Computed properties of HfZrV2W2 (Pmma)

The starting structure is that of HfW2 (Fd-3m), with 1/2 of the W replaced by V and 1/2 of the Hf replaced by Zr in one ordered arrangement.

We optimised the atoms and lattice with plane-wave LDA in Quantum ESPRESSO, keeping the symmetry. For comparison we relaxed it with the machine-learned potential PET-OMAD-S and PBEsol (VASP).

Computing times, on virtual CPUs of a shared server
Method | k-points | One run
LDA (Quantum ESPRESSO) | 6×6×5 | 2.6 min on 16 CPUs
PBEsol (VASP) | 6×6×5 | not given
r2SCAN (VASP) | 6×6×5 | not given
PET-OMAD-S | n/a | under 1 s on 1 CPU
One run is the wall time to compute the 12-atom cell from scratch, at fixed geometry with those k-points, plus any analysis of its bands, orbitals and charges, which differs between methods.

The density of states is a broadened average over interpolated bands, and can be 20% or more from the value at the Fermi level itself.

data_HfZrV2W2
_symmetry_space_group_name_H-M 'Pmma'
_symmetry_Int_Tables_number 51
_cell_length_a 5.189
_cell_length_b 5.21
_cell_length_c 7.307
_cell_angle_alpha 90
_cell_angle_beta 90
_cell_angle_gamma 90
loop_
_atom_site_label
_atom_site_fract_x
_atom_site_fract_y
_atom_site_fract_z
V1 0 0 0.5
V2 0 0.5 0
Zr1 0.25 0 0.1256
Hf1 0.25 0.5 0.3749
W1 0.25 0.2508 0.7481

Formation energy (eV/atom): LDA gives −0.102, PET-OMAD-S gives −0.089, PBEsol gives −0.100
Volume per atom (Å³): LDA gives 16.46, PET-OMAD-S gives 16.92, PBEsol gives 16.88
Bulk modulus (GPa): PET-OMAD-S gives 176
Density of states within 0.4 eV of E_F (states/eV per atom): LDA gives 0.99, PBEsol gives 1.03

It has no band gap in LDA.

At 0 K, PET-OMAD-S finds no imaginary vibration in a supercell of 48 atoms.